Crystal record: CsSnCl3 (Pnma)

CsSnCl3 was built from CsPbBr3 (Pnma) by replacing Pb by Sn, then replacing Br by Cl.

The DFT code relaxed the cell in r2SCAN, with the DFT code's soft PAW datasets, plane waves to 500 eV, Gaussian smearing of 0.02 eV. A copy was also relaxed with the hybrid HSE06.

Computing times, on virtual CPUs of a shared AMD EPYC server
Method | k-points | One run
r2SCAN | 2×5×1 | 38 s on 2 CPUs
r2SCAN+D3(BJ) | 2×5×1 | 25 s on 2 CPUs
HSE06 | 2×4×1 | 72 s on 2 CPUs
Hartree-Fock | 2×4×1 | 2.6 min on 2 CPUs
One run is the wall time to compute the 20-atom cell from scratch, at fixed geometry with those k-points, plus any analysis of its bands, orbitals and charges, which differs between methods. Semilocal runs correct the energies, forces and stresses of HSE06 and Hartree-Fock for a coarse k-mesh, and a single run's time leaves them out.

A machine-learned potential finds that this structure, once disturbed, distorts and gains at least 9 meV per atom. The HSE06 k-mesh is coarse, which can put its gap about 0.05 eV off.

The crystal is orthorhombic (Pnma). Its primitive cell in extended XYZ format, in Å:
20
Lattice="9.11 0 0 0 4.2971 0 0 0 16.6224" pbc="T T T"
Cl 6.547 1.074 5.072
Cl 2.563 3.223 11.55
Cl 7.118 3.223 13.383
Cl 1.992 1.074 3.239
Cl 7.313 1.074 16.467
Cl 1.797 3.223 0.156
Cl 6.352 3.223 8.155
Cl 2.758 1.074 8.467
Cl 8.846 1.074 10.731
Cl 0.264 3.223 5.891
Cl 4.819 3.223 2.42
Cl 4.291 1.074 14.202
Cs 5.364 1.074 10.902
Cs 3.746 3.223 5.72
Cs 8.301 3.223 2.591
Cs 0.809 1.074 14.032
Sn 8.004 1.074 7.113
Sn 1.106 3.223 9.51
Sn 5.661 3.223 15.424
Sn 3.449 1.074 1.198

Property | Method and value
Band gap (eV) | r2SCAN gives 3.47, HSE06 gives 3.89
Formation energy (eV/atom) | r2SCAN gives −1.646, HSE06 gives −1.505
Volume per atom (Å³) | r2SCAN gives 32.54, HSE06 gives 33.52

In r2SCAN the gap is indirect; the valence edge is mainly Cl p and Sn s; the conduction edge is mainly Sn p. Hartree-Fock typically makes a semiconductor's gap 5.9 eV too wide. Hartree-Fock in a DFT program disagrees on the band gap, giving 9.66 eV. The machine-learned potential PET-OMAD-S+D3(BJ) disagrees on the volume per atom, giving 29.00 Å³.

A sample of this composition has been made, with a cell that fits Pm-3m (Karmakar et al., 2020).

At 0 K, r2SCAN finds it unstable, with imaginary vibration at the zone centre (down to 67i cm⁻¹).